Computed properties of InGa3Al3P7 (Cm)

The starting structure is that of GaP (F-43m), with 3/7 of the Ga replaced by Al and 1/7 of the Ga replaced by In in one ordered arrangement.

Method
VASP relaxed the cell in PBEsol, with PBE PAW potentials (Al, P, Ga_d, In_d), a 500 eV cutoff, Gaussian smearing of 0.02 eV. A copy was also relaxed with the machine-learned potential PET-MAD-S 1.6+D3(BJ).

Computing times, on virtual CPUs of a shared server
Method | k-points | One run
PBEsol (VASP) | 7×7×2 | not given
MS2 (GPAW) | 7×7×2 | 10 min on 8 CPUs
PET-MAD-S 1.6+D3(BJ) | n/a | under 1 s on 1 CPU
One run is the wall time to compute the 14-atom cell from scratch, at fixed geometry with those k-points, plus any analysis of its bands, orbitals and charges, which differs between methods.

The formation energy's elemental references include orthorhombic P.

Structure
The crystal is monoclinic (Cm). Its primitive cell in fractional coordinates:
a, b, c = 6.747, 6.747, 11.707 Å; α, β, γ = 95.54°, 95.54°, 33.57°
Al 0.8545 0.8545 0.4315
Al 0.4282 0.4282 0.7125
Al 0.7158 0.7158 0.8591
P 0.3812 0.3812 0.3231
P 0.6809 0.6809 0.4774
P 0.9643 0.9643 0.6071
P 0.2517 0.2517 0.7544
P 0.5363 0.5363 0.8884
P 0.8251 0.8251 0.035
P 0.1103 0.1103 0.1642
Ga 0.0001 0.0001 0.9926
Ga 0.2879 0.2879 0.1388
Ga 0.1431 0.1431 0.5793
In 0.5707 0.5707 0.2864

Al has 4 P at 2.36 to 2.38 Å; In has 4 P at 2.50 to 2.53 Å; Ga has 4 P at 2.34 to 2.37 Å.

Properties
Formation energy (eV/atom): PBEsol gives −0.439, PET-MAD-S 1.6+D3(BJ) gives −0.573
Bulk modulus (GPa): PET-MAD-S 1.6+D3(BJ) gives 80

Stability
At 0 K, PBEsol finds no imaginary vibration at the zone centre.